Relaxed structures: AlB4N4As

One point defect at a time was put into AlB4N4As: As vacancy; Al-on-As antisite. The perfect cell has 50 atoms. Its lattice was held, and the atoms relaxed.

AlB4N4As (I-4m2), relaxed in r2SCAN:
{"group": "I-4m2", "cell": {"a": 2.828, "c": 20.328}, "sites": [["Al", "2a", 0, 0, 0], ["As", "2c", 0, 0.5, 0.25], ["B", "4e", 0, 0, 0.1843], ["B", "4e", 0, 0, 0.4], ["N", "4f", 0, 0.5, 0.058], ["N", "4f", 0, 0.5, 0.6424]]}

AlB4N4As (I-4m2), relaxed in PBEsol:
{"group": "I-4m2", "cell": {"a": 2.817, "c": 20.348}, "sites": [["Al", "2a", 0, 0, 0], ["As", "2c", 0, 0.5, 0.25], ["B", "4e", 0, 0, 0.1837], ["B", "4e", 0, 0, 0.3998], ["N", "4f", 0, 0.5, 0.0586], ["N", "4f", 0, 0.5, 0.6425]]}

A neutral As vacancy in AlB4N4As (I-4m2), 50-atom cell, relaxed in r2SCAN:
{"group": "I-4", "cell": {"a": 6.323, "c": 20.328}, "sites": [["Al", "2a", 0, 0, 0], ["Al", "8g", 0.0983, 0.3002, 0.5002], ["As", "8g", 0.141, 0.8141, 0.2527], ["B", "4e", 0, 0, 0.1823], ["B", "4e", 0, 0, 0.4005], ["B", "8g", 0.0667, 0.3649, 0.6798], ["B", "8g", 0.0893, 0.2925, 0.3162], ["B", "8g", 0.1035, 0.2987, 0.0995], ["B", "8g", 0.1053, 0.2914, 0.9023], ["N", "4f", 0, 0.5, 0.1437], ["N", "4f", 0, 0.5, 0.5569], ["N", "8g", 0.0941, 0.8023, 0.8597], ["N", "8g", 0.0948, 0.7966, 0.0567], ["N", "8g", 0.1002, 0.8007, 0.442], ["N", "8g", 0.106, 0.7984, 0.6402]]}

A neutral As vacancy in AlB4N4As (I-4m2), 50-atom cell, relaxed in PBEsol:
{"group": "I-4", "cell": {"a": 6.299, "c": 20.348}, "sites": [["Al", "2a", 0, 0, 0], ["Al", "8g", 0.0985, 0.3001, 0.5002], ["As", "8g", 0.1424, 0.8145, 0.2528], ["B", "4e", 0, 0, 0.1821], ["B", "4e", 0, 0, 0.4001], ["B", "8g", 0.0666, 0.3653, 0.6796], ["B", "8g", 0.0891, 0.2923, 0.3164], ["B", "8g", 0.1033, 0.299, 0.0999], ["B", "8g", 0.1047, 0.2924, 0.9019], ["N", "4f", 0, 0.5, 0.1439], ["N", "4f", 0, 0.5, 0.5577], ["N", "8g", 0.0947, 0.7966, 0.0574], ["N", "8g", 0.0948, 0.802, 0.8594], ["N", "8g", 0.1, 0.8007, 0.4413], ["N", "8g", 0.1054, 0.7985, 0.6405]]}

A neutral Al-on-As antisite in AlB4N4As (I-4m2), 50-atom cell, relaxed in r2SCAN:
{"group": "I-4", "cell": {"a": 6.323, "c": 20.328}, "sites": [["Al", "2a", 0, 0, 0], ["Al", "2d", 0, 0.5, 0.75], ["Al", "8g", 0.0993, 0.3004, 0.5003], ["As", "8g", 0.1187, 0.8047, 0.2496], ["B", "4e", 0, 0, 0.1826], ["B", "4e", 0, 0, 0.4021], ["B", "8g", 0.0922, 0.2945, 0.3166], ["B", "8g", 0.096, 0.3091, 0.677], ["B", "8g", 0.0985, 0.2989, 0.0987], ["B", "8g", 0.1023, 0.2974, 0.9019], ["N", "4f", 0, 0.5, 0.1426], ["N", "4f", 0, 0.5, 0.5578], ["N", "8g", 0.0999, 0.805, 0.6398], ["N", "8g", 0.1004, 0.799, 0.057], ["N", "8g", 0.1009, 0.7981, 0.443], ["N", "8g", 0.1013, 0.8039, 0.8601]]}

A neutral Al-on-As antisite in AlB4N4As (I-4m2), 50-atom cell, relaxed in PBEsol:
{"group": "I-4", "cell": {"a": 6.299, "c": 20.348}, "sites": [["Al", "2a", 0, 0, 0], ["Al", "2d", 0, 0.5, 0.75], ["Al", "8g", 0.0993, 0.3005, 0.5003], ["As", "8g", 0.1214, 0.8048, 0.2496], ["B", "4e", 0, 0, 0.182], ["B", "4e", 0, 0, 0.4025], ["B", "8g", 0.0905, 0.2937, 0.3173], ["B", "8g", 0.0951, 0.3105, 0.6757], ["B", "8g", 0.0984, 0.2993, 0.0985], ["B", "8g", 0.1026, 0.297, 0.902], ["N", "4f", 0, 0.5, 0.1428], ["N", "4f", 0, 0.5, 0.5585], ["N", "8g", 0.1, 0.7988, 0.0576], ["N", "8g", 0.1001, 0.805, 0.6398], ["N", "8g", 0.1007, 0.7981, 0.4424], ["N", "8g", 0.1009, 0.8038, 0.86]]}
